Relaxed structures: NaCuSe

Films of NaCuSe with (100) faces were cut to different thicknesses. Each has the bulk's composition, and bare surfaces. The in-plane lattice was held at the bulk's, and all atoms relaxed.

The (100) surface of NaCuSe (P4/nmm), 4.0 Å film, relaxed in r2SCAN (VASP):
6
Lattice="4.0465 0 0 0 6.816 0 0 0 15.0135" pbc="T T F"
Na 0 0.966 6.415
Se 0 4.979 6.561
Cu 2.023 3.729 6.889
Cu 0 3.087 8.124
Se 2.023 1.837 8.452
Na 2.023 5.85 8.598

The (100) surface of NaCuSe (P4/nmm), 6.0 Å film, relaxed in r2SCAN (VASP):
9
Lattice="4.0465 0 0 0 6.816 0 0 0 17.0269" pbc="T T F"
Se 0 4.636 6.277
Na 0 1.111 6.499
Cu 2.023 3.565 6.985
Se 2.023 1.662 8.513
Cu 0 3.783 8.513
Na 2.023 5.798 8.513
Cu 2.023 3.565 10.042
Na 0 1.111 10.528
Se 0 4.636 10.75

The (100) surface of NaCuSe (P4/nmm), 8.1 Å film, relaxed in r2SCAN (VASP):
12
Lattice="4.0465 0 0 0 6.816 0 0 0 19.0404" pbc="T T F"
Na 0 1.066 6.464
Se 0 4.837 6.45
Cu 2.023 3.673 6.943
Se 2.023 1.799 8.434
Cu 0 3.533 8.604
Na 2.023 5.793 8.572
Cu 2.023 3.283 10.437
Na 0 1.023 10.468
Se 0 5.017 10.606
Cu 0 3.143 12.098
Se 2.023 1.979 12.59
Na 2.023 5.75 12.577

The (100) surface of NaCuSe (P4/nmm), 10.1 Å film, relaxed in r2SCAN (VASP):
15
Lattice="4.0465 0 0 0 6.816 0 0 0 21.0539" pbc="T T F"
Se 0 4.76 6.359
Na 0 1.048 6.469
Cu 2.023 3.623 6.912
Se 2.023 1.778 8.492
Cu 0 3.481 8.515
Na 2.023 5.769 8.515
Na 0 1.099 10.527
Cu 2.023 3.402 10.527
Se 0 4.896 10.527
Cu 0 3.481 12.538
Na 2.023 5.769 12.539
Se 2.023 1.778 12.562
Cu 2.023 3.623 14.142
Na 0 1.048 14.584
Se 0 4.76 14.695
